Relaxed structures: TlInSe2

In TlInSe2, every Tl atom was replaced by Li, Ag or Au. Each began in the structure of TlInSe2, and the atoms and the lattice relaxed within its symmetry.

TlInSe2 (I4/mcm), relaxed in LDA (VASP):
{"group": "I4/mcm", "cell": {"a": 7.865, "c": 6.734}, "sites": [["In", "4b", 0, 0.5, 0.25], ["Se", "8h", 0.1785, 0.3215, 0.5], ["Tl", "4a", 0, 0, 0.25]]}

LiInSe2 (I4/mcm), unstable to distortion according to a learned potential, relaxed in PBE (CP2K):
{"group": "I4/mcm", "cell": {"a": 7.575, "c": 6.804}, "sites": [["In", "4b", 0, 0.5, 0.25], ["Li", "4a", 0, 0, 0.25], ["Se", "8h", 0.1892, 0.3108, 0.5]]}

AgInSe2 (I4/mcm), unstable to distortion according to a learned potential, relaxed in PBE (CP2K):
{"group": "I4/mcm", "cell": {"a": 7.598, "c": 6.752}, "sites": [["Ag", "4a", 0, 0, 0.25], ["In", "4b", 0, 0.5, 0.25], ["Se", "8h", 0.1899, 0.3101, 0.5]]}

AuInSe2 (I4/mcm), unstable to distortion according to a learned potential, relaxed in LDA (VASP):
{"group": "I4/mcm", "cell": {"a": 7.163, "c": 6.613}, "sites": [["Au", "4a", 0, 0, 0.25], ["In", "4b", 0, 0.5, 0.25], ["Se", "8h", 0.1993, 0.3007, 0.5]]}

AuInSe2 (I4/mcm), unstable to distortion according to a learned potential, relaxed in PBE (CP2K):
{"group": "I4/mcm", "cell": {"a": 7.546, "c": 6.68}, "sites": [["Au", "4a", 0, 0, 0.25], ["In", "4b", 0, 0.5, 0.25], ["Se", "8h", 0.193, 0.307, 0.5]]}

AuInSe2 (I4/mcm), held on the lattice of TlInSe2, relaxed in r2SCAN (VASP):
{"group": "I4/mcm", "cell": {"a": 8.174, "c": 6.904}, "sites": [["Au", "4a", 0, 0, 0.25], ["In", "4b", 0, 0.5, 0.25], ["Se", "8h", 0.1742, 0.3258, 0.5]]}

AuInSe2 (I4/mcm), held on the lattice of TlInSe2, relaxed in LDA (VASP):
{"group": "I4/mcm", "cell": {"a": 7.865, "c": 6.733}, "sites": [["Au", "4a", 0, 0, 0.25], ["In", "4b", 0, 0.5, 0.25], ["Se", "8h", 0.1829, 0.3171, 0.5]]}

AuInSe2 (I4/mcm), held on the lattice of TlInSe2, relaxed in PBE (CP2K):
{"group": "I4/mcm", "cell": {"a": 8.277, "c": 6.986}, "sites": [["Au", "4a", 0, 0, 0.25], ["In", "4b", 0, 0.5, 0.25], ["Se", "8h", 0.1744, 0.3256, 0.5]]}
